Relaxed structures: CoPt8

Hydrostatic pressure was applied to CoPt8. The atoms and the lattice relaxed at each pressure.

CoPt8 (I4/mmm), spin-polarized, relaxed in HSEsol:
{"group": "I4/mmm", "cell": {"a": 8.244, "c": 3.857}, "sites": [["Co", "2a", 0, 0, 0], ["Pt", "8h", 0.1629, 0.1629, 0.5], ["Pt", "8i", 0, 0.3296, 0]]}

CoPt8 (I4/mmm), at 5 GPa, spin-polarized, relaxed in r2SCAN:
{"group": "I4/mmm", "cell": {"a": 8.255, "c": 3.875}, "sites": [["Co", "2a", 0, 0, 0], ["Pt", "8h", 0.1625, 0.1625, 0.5], ["Pt", "8i", 0, 0.329, 0]]}

CoPt8 (I4/mmm), at 5 GPa, spin-polarized, relaxed in PBEsol:
{"group": "I4/mmm", "cell": {"a": 8.199, "c": 3.85}, "sites": [["Co", "2a", 0, 0, 0], ["Pt", "8h", 0.1625, 0.1625, 0.5], ["Pt", "8i", 0, 0.329, 0]]}

CoPt8 (I4/mmm), at 5 GPa, spin-polarized, relaxed in HSE06:
{"group": "I4/mmm", "cell": {"a": 8.265, "c": 3.864}, "sites": [["Co", "2a", 0, 0, 0], ["Pt", "8h", 0.163, 0.163, 0.5], ["Pt", "8i", 0, 0.3298, 0]]}

CoPt8 (I4/mmm), at 5 GPa, spin-polarized, relaxed in HSEsol:
{"group": "I4/mmm", "cell": {"a": 8.194, "c": 3.837}, "sites": [["Co", "2a", 0, 0, 0], ["Pt", "8h", 0.1629, 0.1629, 0.5], ["Pt", "8i", 0, 0.3295, 0]]}

CoPt8 (I4/mmm), at 10 GPa, spin-polarized, relaxed in r2SCAN:
{"group": "I4/mmm", "cell": {"a": 8.209, "c": 3.853}, "sites": [["Co", "2a", 0, 0, 0], ["Pt", "8h", 0.1625, 0.1625, 0.5], ["Pt", "8i", 0, 0.329, 0]]}

CoPt8 (I4/mmm), at 10 GPa, spin-polarized, relaxed in PBEsol:
{"group": "I4/mmm", "cell": {"a": 8.155, "c": 3.831}, "sites": [["Co", "2a", 0, 0, 0], ["Pt", "8h", 0.1626, 0.1626, 0.5], ["Pt", "8i", 0, 0.329, 0]]}

CoPt8 (I4/mmm), at 10 GPa, spin-polarized, relaxed in HSE06:
{"group": "I4/mmm", "cell": {"a": 8.215, "c": 3.843}, "sites": [["Co", "2a", 0, 0, 0], ["Pt", "8h", 0.163, 0.163, 0.5], ["Pt", "8i", 0, 0.3297, 0]]}

CoPt8 (I4/mmm), at 10 GPa, spin-polarized, relaxed in HSEsol:
{"group": "I4/mmm", "cell": {"a": 8.148, "c": 3.819}, "sites": [["Co", "2a", 0, 0, 0], ["Pt", "8h", 0.1629, 0.1629, 0.5], ["Pt", "8i", 0, 0.3294, 0]]}

CoPt8 (I4/mmm), at 15 GPa, spin-polarized, relaxed in r2SCAN (doubtful: two programs disagree under PBEsol):
{"group": "I4/mmm", "cell": {"a": 8.166, "c": 3.834}, "sites": [["Co", "2a", 0, 0, 0], ["Pt", "8h", 0.1625, 0.1625, 0.5], ["Pt", "8i", 0, 0.329, 0]]}

CoPt8 (I4/mmm), at 15 GPa, spin-polarized, relaxed in PBEsol (doubtful: two programs disagree under PBEsol):
{"group": "I4/mmm", "cell": {"a": 8.115, "c": 3.813}, "sites": [["Co", "2a", 0, 0, 0], ["Pt", "8h", 0.1626, 0.1626, 0.5], ["Pt", "8i", 0, 0.329, 0]]}

CoPt8 (I4/mmm), at 15 GPa, spin-polarized, relaxed in HSE06:
{"group": "I4/mmm", "cell": {"a": 8.168, "c": 3.825}, "sites": [["Co", "2a", 0, 0, 0], ["Pt", "8h", 0.1629, 0.1629, 0.5], ["Pt", "8i", 0, 0.3296, 0]]}

CoPt8 (I4/mmm), at 15 GPa, spin-polarized, relaxed in HSEsol:
{"group": "I4/mmm", "cell": {"a": 8.106, "c": 3.802}, "sites": [["Co", "2a", 0, 0, 0], ["Pt", "8h", 0.1628, 0.1628, 0.5], ["Pt", "8i", 0, 0.3294, 0]]}
